Relaxed structures: LaY2LuO6

One point defect at a time was put into LaY2LuO6: O vacancy (next to 3 La, 6 O and 3 Y); La-on-Y antisite (4-fold site); Lu interstitial. The perfect cell has 30 atoms. Its lattice was held, and the atoms relaxed.

LaY2LuO6 (P3m1), relaxed in PBEsol:
{"group": "P3m1", "cell": {"a": 3.692, "c": 11.642}, "sites": [["La", "1b", "1/3", "2/3", 0.6211], ["Lu", "1b", "1/3", "2/3", 0.1232], ["O", "1a", 0, 0, 0.0079], ["O", "1a", 0, 0, 0.4892], ["O", "1b", "1/3", "2/3", 0.315], ["O", "1b", "1/3", "2/3", 0.8365], ["O", "1c", "2/3", "1/3", 0.1705], ["O", "1c", "2/3", "1/3", 0.6884], ["Y", "1c", "2/3", "1/3", 0.3633], ["Y", "1c", "2/3", "1/3", 0.8849]]}

A neutral O vacancy (next to 3 La, 6 O and 3 Y) in LaY2LuO6 (P3m1), 30-atom cell, relaxed in PBEsol:
{"group": "P31m", "cell": {"a": 6.394, "c": 11.642}, "sites": [["La", "3c", 0, 0.3411, 0.6248], ["Lu", "3c", 0, 0.3318, 0.1222], ["O", "1a", 0, 0, 0.0076], ["O", "2b", "1/3", "2/3", 0.0068], ["O", "2b", "1/3", "2/3", 0.4886], ["O", "3c", 0, 0.3272, 0.3133], ["O", "3c", 0, 0.3356, 0.8379], ["O", "3c", 0, 0.6638, 0.1678], ["O", "3c", 0, 0.6726, 0.6901], ["Y", "3c", 0, 0.6598, 0.3612], ["Y", "3c", 0, 0.6674, 0.8869]]}

A neutral La-on-Y antisite (4-fold site) in LaY2LuO6 (P3m1), 30-atom cell, relaxed in PBEsol:
{"group": "P31m", "cell": {"a": 6.394, "c": 11.642}, "sites": [["La", "1a", 0, 0, 0.3688], ["La", "3c", 0, 0.6643, 0.6248], ["Lu", "3c", 0, 0.6632, 0.121], ["O", "1a", 0, 0, 0.1644], ["O", "1a", 0, 0, 0.6872], ["O", "2b", "1/3", "2/3", 0.1677], ["O", "2b", "1/3", "2/3", 0.6915], ["O", "3c", 0, 0.3381, 0.0058], ["O", "3c", 0, 0.3456, 0.4915], ["O", "3c", 0, 0.6552, 0.3114], ["O", "3c", 0, 0.6683, 0.8371], ["Y", "1a", 0, 0, 0.8859], ["Y", "2b", "1/3", "2/3", 0.3636], ["Y", "2b", "1/3", "2/3", 0.8867]]}

A neutral Lu interstitial in LaY2LuO6 (P3m1), 30-atom cell, relaxed in PBEsol:
{"group": "P31m", "cell": {"a": 6.394, "c": 11.642}, "sites": [["La", "3c", 0, 0.3647, 0.5969], ["Lu", "1a", 0, 0, 0.7546], ["Lu", "3c", 0, 0.3124, 0.1244], ["O", "1a", 0, 0, 0.0381], ["O", "1a", 0, 0, 0.5124], ["O", "2b", "1/3", "2/3", 0.0017], ["O", "2b", "1/3", "2/3", 0.4655], ["O", "3c", 0, 0.2914, 0.8577], ["O", "3c", 0, 0.313, 0.312], ["O", "3c", 0, 0.6468, 0.166], ["O", "3c", 0, 0.6819, 0.6967], ["Y", "3c", 0, 0.6186, 0.8972], ["Y", "3c", 0, 0.6517, 0.3571]]}
